Relaxed structures: CaZn

In CaZn, every Zn atom was replaced by Li or Cu. Each began in the structure of CaZn, and the atoms and the lattice relaxed within its symmetry.

CaZn (Pm-3m), relaxed in LDA (Quantum ESPRESSO):
{"group": "Pm-3m", "cell": {"a": 3.533}, "sites": [["Ca", "1a", 0, 0, 0], ["Zn", "1b", 0.5, 0.5, 0.5]]}

CaZn (Pm-3m), relaxed in mBEEF (VASP):
{"group": "Pm-3m", "cell": {"a": 3.7}, "sites": [["Ca", "1a", 0, 0, 0], ["Zn", "1b", 0.5, 0.5, 0.5]]}

CaZn (Pm-3m), relaxed in LAK (VASP):
{"group": "Pm-3m", "cell": {"a": 3.697}, "sites": [["Ca", "1a", 0, 0, 0], ["Zn", "1b", 0.5, 0.5, 0.5]]}

CaZn (Pm-3m), relaxed in HSE06 (our DFT code):
{"group": "Pm-3m", "cell": {"a": 3.715}, "sites": [["Ca", "1a", 0, 0, 0], ["Zn", "1b", 0.5, 0.5, 0.5]]}

CaLi (Pm-3m), relaxed in r2SCAN (our DFT code):
{"group": "Pm-3m", "cell": {"a": 4.006}, "sites": [["Ca", "1a", 0, 0, 0], ["Li", "1b", 0.5, 0.5, 0.5]]}

CaLi (Pm-3m), relaxed in LDA (Quantum ESPRESSO):
{"group": "Pm-3m", "cell": {"a": 3.861}, "sites": [["Ca", "1a", 0, 0, 0], ["Li", "1b", 0.5, 0.5, 0.5]]}

CaLi (Pm-3m), relaxed in mBEEF (VASP):
{"group": "Pm-3m", "cell": {"a": 3.984}, "sites": [["Ca", "1a", 0, 0, 0], ["Li", "1b", 0.5, 0.5, 0.5]]}

CaLi (Pm-3m), relaxed in LAK (VASP):
{"group": "Pm-3m", "cell": {"a": 4.012}, "sites": [["Ca", "1a", 0, 0, 0], ["Li", "1b", 0.5, 0.5, 0.5]]}

CaLi (Pm-3m), relaxed in HSE06 (our DFT code):
{"group": "Pm-3m", "cell": {"a": 4.02}, "sites": [["Ca", "1a", 0, 0, 0], ["Li", "1b", 0.5, 0.5, 0.5]]}

CaCu (Pm-3m), relaxed in r2SCAN (our DFT code):
{"group": "Pm-3m", "cell": {"a": 3.532}, "sites": [["Ca", "1a", 0, 0, 0], ["Cu", "1b", 0.5, 0.5, 0.5]]}

CaCu (Pm-3m), relaxed in PBEsol (VASP):
{"group": "Pm-3m", "cell": {"a": 3.498}, "sites": [["Ca", "1a", 0, 0, 0], ["Cu", "1b", 0.5, 0.5, 0.5]]}

CaCu (Pm-3m), relaxed in LDA (Quantum ESPRESSO):
{"group": "Pm-3m", "cell": {"a": 3.414}, "sites": [["Ca", "1a", 0, 0, 0], ["Cu", "1b", 0.5, 0.5, 0.5]]}

CaCu (Pm-3m), relaxed in mBEEF (VASP):
{"group": "Pm-3m", "cell": {"a": 3.592}, "sites": [["Ca", "1a", 0, 0, 0], ["Cu", "1b", 0.5, 0.5, 0.5]]}

CaCu (Pm-3m), relaxed in LAK (VASP):
{"group": "Pm-3m", "cell": {"a": 3.592}, "sites": [["Ca", "1a", 0, 0, 0], ["Cu", "1b", 0.5, 0.5, 0.5]]}

CaCu (Pm-3m), relaxed in HSE06 (our DFT code):
{"group": "Pm-3m", "cell": {"a": 3.611}, "sites": [["Ca", "1a", 0, 0, 0], ["Cu", "1b", 0.5, 0.5, 0.5]]}

CaCu (Pm-3m), held on the lattice of CaZn, relaxed in r2SCAN (our DFT code):
{"group": "Pm-3m", "cell": {"a": 3.653}, "sites": [["Ca", "1a", 0, 0, 0], ["Cu", "1b", 0.5, 0.5, 0.5]]}

CaCu (Pm-3m), held on the lattice of CaZn, relaxed in PBEsol (VASP):
{"group": "Pm-3m", "cell": {"a": 3.615}, "sites": [["Ca", "1a", 0, 0, 0], ["Cu", "1b", 0.5, 0.5, 0.5]]}

CaCu (Pm-3m), held on the lattice of CaZn, relaxed in LDA (Quantum ESPRESSO):
{"group": "Pm-3m", "cell": {"a": 3.533}, "sites": [["Ca", "1a", 0, 0, 0], ["Cu", "1b", 0.5, 0.5, 0.5]]}

CaCu (Pm-3m), held on the lattice of CaZn, relaxed in mBEEF (VASP):
{"group": "Pm-3m", "cell": {"a": 3.701}, "sites": [["Ca", "1a", 0, 0, 0], ["Cu", "1b", 0.5, 0.5, 0.5]]}

CaCu (Pm-3m), held on the lattice of CaZn, relaxed in LAK (VASP):
{"group": "Pm-3m", "cell": {"a": 3.698}, "sites": [["Ca", "1a", 0, 0, 0], ["Cu", "1b", 0.5, 0.5, 0.5]]}

CaCu (Pm-3m), held on the lattice of CaZn, relaxed in HSE06 (our DFT code):
{"group": "Pm-3m", "cell": {"a": 3.714}, "sites": [["Ca", "1a", 0, 0, 0], ["Cu", "1b", 0.5, 0.5, 0.5]]}
